Relaxed structures: BaMg2S3

One point defect at a time was put into BaMg2S3: Mg vacancy; S-on-Mg antisite; Ba vacancy. The perfect cell has 30 atoms. Its lattice was held, and the atoms relaxed.

BaMg2S3 (Immm), relaxed in r2SCAN (our DFT code):
{"group": "Immm", "cell": {"a": 4.103, "b": 5.214, "c": 12.987}, "sites": [["Ba", "2a", 0, 0, 0], ["Mg", "4i", 0, 0, 0.3098], ["S", "2c", 0, 0, 0.5], ["S", "4j", 0, 0.5, 0.3004]]}

BaMg2S3 (Immm), relaxed in vdW-DF2 (VASP):
{"group": "Immm", "cell": {"a": 4.174, "b": 5.337, "c": 13.136}, "sites": [["Ba", "2a", 0, 0, 0], ["Mg", "4i", 0, 0, 0.31], ["S", "2c", 0, 0, 0.5], ["S", "4j", 0, 0.5, 0.2986]]}

BaMg2S3 (Immm), relaxed in r2SCAN+D3(BJ)-ATM (our DFT code):
{"group": "Immm", "cell": {"a": 4.076, "b": 5.19, "c": 12.942}, "sites": [["Ba", "2a", 0, 0, 0], ["Mg", "4i", 0, 0, 0.3099], ["S", "2c", 0, 0, 0.5], ["S", "4j", 0, 0.5, 0.3009]]}

A neutral Mg vacancy in BaMg2S3 (Immm), 30-atom cell, spin-polarized, relaxed in r2SCAN (our DFT code):
29
Lattice="6.1539 -2.6068 6.4936 -6.1539 2.6068 6.4936 -8.2051 -5.2137 0" pbc="T T T"
S -6.254 -5.209 2.506
Mg -6.168 -2.665 2.463
Mg -2.034 -2.676 2.451
S -2.099 -0.035 2.622
S -4.096 -2.602 3.84
S -8.203 -2.631 3.948
S 0 -2.607 3.9
Mg -0.009 -0.015 4.006
Mg -4.123 0.079 4.044
Ba -2.092 -7.722 6.453
S 0.03 -5.169 6.488
Ba -6.113 -2.706 6.453
Ba -2.073 -2.681 6.461
Ba 2.073 -2.533 6.461
S -8.191 0.041 6.48
S -4.117 -0.041 6.48
S -0.03 -0.044 6.488
S -4.103 -5.214 6.624
Ba -10.256 -2.607 6.636
Mg -4.12 0.069 8.945
Mg -8.191 -5.156 8.957
Mg -4.103 -5.214 9.043
S -8.105 -2.612 9
S -4.055 -2.572 9.116
S 0 -2.607 9.11
S -2.058 -0.004 10.333
S -6.156 -5.19 10.441
Mg -2.03 -2.685 10.538
Mg -6.145 -2.592 10.499

A neutral Mg vacancy in BaMg2S3 (Immm), 30-atom cell, spin-polarized, relaxed in PBEsol (VASP) (doubtful):
29
Lattice="6.0588 -2.582 6.4756 -6.0588 2.582 6.4756 -8.0784 -5.1639 0" pbc="T T T"
S -6.14 -5.16 2.461
Mg -6.051 -2.626 2.467
Mg -2.024 -2.641 2.463
S -2.055 -0.029 2.562
S -4.035 -2.592 3.915
S 0 -2.582 3.928
S -8.07 -2.589 3.967
Mg -4.059 0.023 4.022
Mg -0.001 0 3.983
Ba -2.055 -7.652 6.436
Ba -6.023 -2.676 6.436
Ba -2.039 -2.662 6.443
Ba 2.039 -2.502 6.443
S 0.037 -5.126 6.464
S -8.065 0.029 6.469
S -4.052 -0.029 6.469
S -0.037 -0.038 6.464
S -4.039 -5.164 6.596
Ba -10.098 -2.582 6.586
Mg -8.086 -5.12 8.943
S -7.998 -2.586 8.937
Mg -4.035 0.059 8.939
Mg -4.039 -5.164 9.015
S -4.004 -2.553 9.038
S 0 -2.582 9.022
S -6.067 -5.157 10.443
S -2.024 0.01 10.39
Mg -6.058 -2.582 10.458
Mg -1.999 -2.605 10.497

A neutral Mg vacancy in BaMg2S3 (Immm), 30-atom cell, spin-polarized, relaxed in vdW-DF2 (VASP):
29
Lattice="6.261 -2.6686 6.5682 -6.261 2.6686 6.5682 -8.3479 -5.3372 0" pbc="T T T"
S -6.394 -5.334 2.535
Mg -6.268 -2.752 2.492
Mg -2.071 -2.753 2.475
S -2.139 -0.037 2.682
S -4.166 -2.67 3.855
S 0 -2.669 3.92
S -8.344 -2.691 3.978
Mg -0.02 -0.018 4.054
Mg -4.196 0.088 4.095
Ba -2.14 -7.892 6.513
Ba -6.208 -2.782 6.513
Ba -2.109 -2.751 6.536
Ba 2.109 -2.586 6.536
S 0.031 -5.285 6.563
S -4.184 -0.055 6.554
S -0.031 -0.052 6.563
S -8.338 0.055 6.554
S -4.174 -5.337 6.721
Ba -10.435 -2.669 6.727
Mg -4.19 0.085 9.043
Mg -8.341 -5.254 9.06
S -8.215 -2.671 9.103
Mg -4.174 -5.337 9.154
S 0 -2.669 9.242
S -4.122 -2.632 9.251
S -2.095 0.001 10.423
S -6.265 -5.315 10.547
Mg -6.241 -2.651 10.622
Mg -2.065 -2.757 10.663

A neutral Mg vacancy in BaMg2S3 (Immm), 30-atom cell, spin-polarized, relaxed in r2SCAN+D3(BJ)-ATM (our DFT code):
29
Lattice="6.1136 -2.5952 6.4712 -6.1136 2.5952 6.4712 -8.1514 -5.1904 0" pbc="T T T"
Mg -2.023 -2.661 2.443
S -6.196 -5.186 2.506
Mg -6.126 -2.651 2.455
S -2.083 -0.036 2.605
S -4.071 -2.599 3.838
S -8.152 -2.619 3.937
S 0 -2.595 3.891
Mg -0.006 -0.015 3.993
Mg -4.095 0.078 4.029
Ba -2.074 -7.689 6.434
Ba -6.078 -2.692 6.434
Ba -2.059 -2.668 6.438
Ba 2.059 -2.522 6.438
S 0.033 -5.148 6.467
S -8.135 0.039 6.456
S -4.092 -0.039 6.456
S -0.033 -0.043 6.467
S -4.076 -5.19 6.586
Ba -10.189 -2.595 6.606
Mg -8.139 -5.135 8.926
Mg -4.091 0.066 8.914
Mg -4.076 -5.19 9.001
S -8.069 -2.6 8.978
S -4.03 -2.559 9.076
S 0 -2.595 9.07
S -2.043 0.004 10.309
S -6.113 -5.166 10.408
Mg -2.018 -2.673 10.5
Mg -6.108 -2.58 10.465

A neutral S-on-Mg antisite in BaMg2S3 (Immm), 30-atom cell, relaxed in r2SCAN (our DFT code):
30
Lattice="6.1539 -2.6068 6.4936 -6.1539 2.6068 6.4936 -8.2051 -5.2137 0" pbc="T T T"
Mg -6.27 -2.764 2.444
Mg -1.996 -2.629 2.419
S -6.341 -5.235 2.461
S -2.138 0.003 2.568
S -0.027 -2.607 3.895
S -4.088 -2.828 3.965
S -8.267 -2.63 3.967
Mg -0.038 -0.015 4.002
Mg -4.079 0.211 4.054
S -3.48 -4.75 4.657
Ba 1.975 -2.708 6.424
Ba -6.22 -2.502 6.445
S -4.399 -5.223 6.521
S -0.09 -5.215 6.468
S -0.067 -0.081 6.497
S -8.277 0.029 6.475
S -4.129 -0.04 6.463
Ba -10.317 -2.604 6.628
Ba -2.024 -2.564 6.562
Mg -8.24 -5.106 8.94
S -8.079 -2.57 8.856
Mg -4.079 0.076 8.978
Mg -4.119 -5.134 9.08
S -4.119 -2.608 9.062
S 0.112 -2.827 9.175
S -2.021 -0.109 10.338
S -6.209 -5.155 10.4
Mg -6.208 -2.563 10.472
Mg -2.045 -2.601 10.487
Ba -0.059 -0.047 12.941

A neutral S-on-Mg antisite in BaMg2S3 (Immm), 30-atom cell, relaxed in PBEsol (VASP):
30
Lattice="6.0588 -2.582 6.4756 -6.0588 2.582 6.4756 -8.0784 -5.1639 0" pbc="T T T"
S -6.216 -5.185 2.436
Mg -6.162 -2.723 2.436
Mg -1.973 -2.591 2.411
S -2.093 0.017 2.52
S -0.034 -2.578 3.915
S -4.024 -2.776 3.964
S -8.123 -2.592 3.987
Mg -0.024 -0.007 3.992
Mg -4.006 0.184 4.046
S -3.416 -4.73 4.576
Ba 1.951 -2.668 6.405
S -4.078 -0.052 6.45
S -4.307 -5.165 6.495
S -0.082 -5.161 6.454
Ba -2.012 -2.574 6.517
Ba -6.129 -2.502 6.453
S -0.078 -0.073 6.48
S -8.152 0.015 6.463
Ba -10.165 -2.583 6.585
S -8.012 -2.557 8.839
Mg -8.116 -5.126 8.926
Mg -4.045 -5.093 9.038
S -4.058 -2.568 9.01
Mg -4.01 0.066 8.958
S 0.101 -2.754 9.102
S -6.104 -5.101 10.407
S -1.994 -0.071 10.383
Mg -2.015 -2.565 10.467
Mg -6.129 -2.538 10.452
Ba -0.05 -0.052 12.918

A neutral S-on-Mg antisite in BaMg2S3 (Immm), 30-atom cell, relaxed in vdW-DF2 (VASP):
30
Lattice="6.261 -2.6686 6.5682 -6.261 2.6686 6.5682 -8.3479 -5.3372 0" pbc="T T T"
S -6.474 -5.35 2.491
Mg -6.387 -2.853 2.473
Mg -2.02 -2.677 2.451
S -2.185 -0.039 2.65
S 0.004 -2.674 3.915
S -4.159 -2.912 4.004
S -8.434 -2.72 4.004
Mg -0.042 -0.017 4.06
Mg -4.169 0.251 4.097
S -3.546 -4.886 4.758
S -0.1 -5.351 6.527
Ba 1.996 -2.8 6.525
Ba -6.306 -2.539 6.489
S -8.42 0.04 6.543
S -4.198 -0.032 6.534
S -4.542 -5.411 6.638
Ba -2.045 -2.593 6.647
S -0.069 -0.099 6.583
Ba -10.497 -2.645 6.7
Mg -8.389 -5.098 9.022
S -8.178 -2.596 8.956
Mg -4.138 0.125 9.073
Mg -4.195 -5.232 9.188
S -4.169 -2.691 9.174
S 0.121 -2.985 9.32
S -2.038 -0.145 10.394
S -6.336 -5.284 10.476
Mg -2.066 -2.662 10.599
Mg -6.28 -2.613 10.584
Ba -0.082 -0.033 13.084

A neutral S-on-Mg antisite in BaMg2S3 (Immm), 30-atom cell, relaxed in r2SCAN+D3(BJ)-ATM (our DFT code):
30
Lattice="6.1136 -2.5952 6.4712 -6.1136 2.5952 6.4712 -8.1514 -5.1904 0" pbc="T T T"
Mg -6.223 -2.748 2.436
Mg -1.987 -2.615 2.408
S -6.286 -5.212 2.458
S -2.121 0.005 2.552
S -4.06 -2.807 3.948
S -0.031 -2.595 3.886
S -8.209 -2.615 3.954
Mg -0.033 -0.014 3.989
Mg -4.05 0.203 4.042
S -3.457 -4.735 4.623
S -0.089 -5.192 6.448
Ba 1.965 -2.69 6.399
Ba -6.18 -2.5 6.426
S -4.106 -0.043 6.443
S -4.364 -5.198 6.5
Ba -2.014 -2.56 6.538
S -0.066 -0.075 6.474
S -8.224 0.025 6.453
Ba -10.252 -2.594 6.595
S -8.041 -2.563 8.828
Mg -8.186 -5.102 8.912
Mg -4.053 0.073 8.948
Mg -4.091 -5.114 9.043
S -4.094 -2.592 9.027
S 0.108 -2.799 9.132
S -2.01 -0.1 10.318
S -6.166 -5.131 10.372
Mg -6.172 -2.552 10.439
Mg -2.033 -2.588 10.453
Ba -0.059 -0.043 12.902

A neutral Ba vacancy in BaMg2S3 (Immm), 30-atom cell, spin-polarized, relaxed in r2SCAN (our DFT code):
{"group": "C2/m", "cell": {"a": 13.366, "b": 12.987, "c": 9.721, "beta": 124.61}, "sites": [["Ba", "4i", 0.1025, 0.5, 0.3964], ["Ba", "4i", 0.1938, 0, 0.8152], ["Mg", "4g", 0, 0.3066, 0], ["Mg", "8j", 0.0981, 0.1894, 0.3964], ["Mg", "8j", 0.2056, 0.3114, 0.8021], ["S", "2b", 0, 0.5, 0], ["S", "4h", 0, 0.3015, 0.5], ["S", "4i", 0.1026, 0, 0.4173], ["S", "4i", 0.1918, 0.5, 0.7893], ["S", "8j", 0.1016, 0.2031, 0.8962], ["S", "8j", 0.1998, 0.3009, 0.3005]]}

A neutral Ba vacancy in BaMg2S3 (Immm), 30-atom cell, spin-polarized, relaxed in PBEsol (VASP) (doubtful):
{"group": "C2/m", "cell": {"a": 13.172, "b": 12.951, "c": 9.588, "beta": 124.33}, "sites": [["Ba", "4i", 0.1026, 0.5, 0.3966], ["Ba", "4i", 0.1919, 0, 0.8149], ["Mg", "4g", 0, 0.3069, 0], ["Mg", "8j", 0.0982, 0.189, 0.3971], ["Mg", "8j", 0.2053, 0.3117, 0.8021], ["S", "2b", 0, 0.5, 0], ["S", "4h", 0, 0.3038, 0.5], ["S", "4i", 0.1029, 0, 0.4221], ["S", "4i", 0.1895, 0.5, 0.7885], ["S", "8j", 0.1014, 0.2009, 0.896], ["S", "8j", 0.1997, 0.3033, 0.3005]]}

A neutral Ba vacancy in BaMg2S3 (Immm), 30-atom cell, spin-polarized, relaxed in vdW-DF2 (VASP) (doubtful):
{"group": "C2/m", "cell": {"a": 13.612, "b": 13.136, "c": 9.908, "beta": 124.32}, "sites": [["Ba", "4i", 0.1025, 0.5, 0.3966], ["Ba", "4i", 0.1907, 0, 0.8149], ["Mg", "4g", 0, 0.3062, 0], ["Mg", "8j", 0.0969, 0.188, 0.3941], ["Mg", "8j", 0.208, 0.3126, 0.8045], ["S", "2b", 0, 0.5, 0], ["S", "4h", 0, 0.2973, 0.5], ["S", "4i", 0.1037, 0, 0.4204], ["S", "4i", 0.1907, 0.5, 0.788], ["S", "8j", 0.1017, 0.2063, 0.8953], ["S", "8j", 0.199, 0.2976, 0.2999]]}

A neutral Ba vacancy in BaMg2S3 (Immm), 30-atom cell, spin-polarized, relaxed in r2SCAN+D3(BJ)-ATM (our DFT code):
{"group": "C2/m", "cell": {"a": 13.283, "b": 12.942, "c": 9.664, "beta": 124.51}, "sites": [["Ba", "4i", 0.1024, 0.5, 0.3967], ["Ba", "4i", 0.1941, 0, 0.815], ["Mg", "4g", 0, 0.3068, 0], ["Mg", "8j", 0.0982, 0.1895, 0.3962], ["Mg", "8j", 0.2055, 0.3113, 0.802], ["S", "2b", 0, 0.5, 0], ["S", "4h", 0, 0.302, 0.5], ["S", "4i", 0.1022, 0, 0.4157], ["S", "4i", 0.1927, 0.5, 0.7897], ["S", "8j", 0.1014, 0.2023, 0.8965], ["S", "8j", 0.2001, 0.3018, 0.3007]]}
